Relaxed structures: Pt3TeS3Se2

In Pt3TeS3Se2, every Pt atom was replaced by Ge, Pd or Sn. Each began in the structure of Pt3TeS3Se2, and the atoms and the lattice relaxed within its symmetry.

Pt3TeS3Se2 (P3m1), relaxed in rev-vdW-DF2 (VASP):
{"group": "P3m1", "cell": {"a": 3.742, "c": 14.653}, "sites": [["Pt", "1a", 0, 0, 0.3208], ["Pt", "1a", 0, 0, 0.6709], ["Pt", "1a", 0, 0, 0.9959], ["S", "1c", "2/3", "1/3", 0.2379], ["S", "1c", "2/3", "1/3", 0.5914], ["S", "1c", "2/3", "1/3", 0.9164], ["Se", "1b", "1/3", "2/3", 0.0844], ["Se", "1b", "1/3", "2/3", 0.7599], ["Te", "1b", "1/3", "2/3", 0.4224]]}

Ge3TeS3Se2 (P3m1), relaxed in rev-vdW-DF2 (VASP):
{"group": "P3m1", "cell": {"a": 3.516, "c": 18.511}, "sites": [["Ge", "1a", 0, 0, 0.3093], ["Ge", "1a", 0, 0, 0.6728], ["Ge", "1a", 0, 0, 0.9944], ["S", "1c", "2/3", "1/3", 0.2369], ["S", "1c", "2/3", "1/3", 0.5966], ["S", "1c", "2/3", "1/3", 0.9193], ["Se", "1b", "1/3", "2/3", 0.0777], ["Se", "1b", "1/3", "2/3", 0.7556], ["Te", "1b", "1/3", "2/3", 0.4373]]}

Pd3TeS3Se2 (P3m1), relaxed in rev-vdW-DF2 (VASP):
{"group": "P3m1", "cell": {"a": 3.738, "c": 14.198}, "sites": [["Pd", "1a", 0, 0, 0.3215], ["Pd", "1a", 0, 0, 0.6698], ["Pd", "1a", 0, 0, 0.9953], ["S", "1c", "2/3", "1/3", 0.2363], ["S", "1c", "2/3", "1/3", 0.5865], ["S", "1c", "2/3", "1/3", 0.9126], ["Se", "1b", "1/3", "2/3", 0.0872], ["Se", "1b", "1/3", "2/3", 0.7628], ["Te", "1b", "1/3", "2/3", 0.428]]}

Sn3TeS3Se2 (P3m1), relaxed in rev-vdW-DF2 (VASP):
{"group": "P3m1", "cell": {"a": 3.805, "c": 18.328}, "sites": [["S", "1c", "2/3", "1/3", 0.2391], ["S", "1c", "2/3", "1/3", 0.5915], ["S", "1c", "2/3", "1/3", 0.9158], ["Se", "1b", "1/3", "2/3", 0.0834], ["Se", "1b", "1/3", "2/3", 0.7594], ["Sn", "1a", 0, 0, 0.3186], ["Sn", "1a", 0, 0, 0.6719], ["Sn", "1a", 0, 0, 0.9955], ["Te", "1b", "1/3", "2/3", 0.4247]]}

Sn3TeS3Se2 (P3m1), held on the lattice of Pt3TeS3Se2, relaxed in r2SCAN+D3(BJ) (VASP):
{"group": "P3m1", "cell": {"a": 3.699, "c": 15.231}, "sites": [["S", "1c", "2/3", "1/3", 0.2265], ["S", "1c", "2/3", "1/3", 0.5811], ["S", "1c", "2/3", "1/3", 0.9051], ["Se", "1b", "1/3", "2/3", 0.0947], ["Se", "1b", "1/3", "2/3", 0.772], ["Sn", "1a", 0, 0, 0.3174], ["Sn", "1a", 0, 0, 0.6729], ["Sn", "1a", 0, 0, 0.9953], ["Te", "1b", "1/3", "2/3", 0.4349]]}

Sn3TeS3Se2 (P3m1), held on the lattice of Pt3TeS3Se2, relaxed in rev-vdW-DF2 (VASP):
{"group": "P3m1", "cell": {"a": 3.742, "c": 14.652}, "sites": [["S", "1c", "2/3", "1/3", 0.2217], ["S", "1c", "2/3", "1/3", 0.5764], ["S", "1c", "2/3", "1/3", 0.9008], ["Se", "1b", "1/3", "2/3", 0.0992], ["Se", "1b", "1/3", "2/3", 0.777], ["Sn", "1a", 0, 0, 0.317], ["Sn", "1a", 0, 0, 0.6733], ["Sn", "1a", 0, 0, 0.995], ["Te", "1b", "1/3", "2/3", 0.4396]]}
